Relaxed structures: BaSrIn4As4

In BaSrIn4As4, every As atom was replaced by P, Sb or Bi. Each began in the structure of BaSrIn4As4, and the atoms and the lattice relaxed within its symmetry.

BaSrIn4P4 (P-3m1), held on the lattice of BaSrIn4As4, relaxed in PBE (VASP):
{"group": "P-3m1", "cell": {"a": 4.347, "c": 18.576}, "sites": [["Ba", "1b", 0, 0, 0.5], ["In", "2d", "1/3", "2/3", 0.1673], ["In", "2d", "1/3", "2/3", 0.3236], ["P", "2d", "1/3", "2/3", 0.6169], ["P", "2d", "1/3", "2/3", 0.8934], ["Sr", "1a", 0, 0, 0]]}
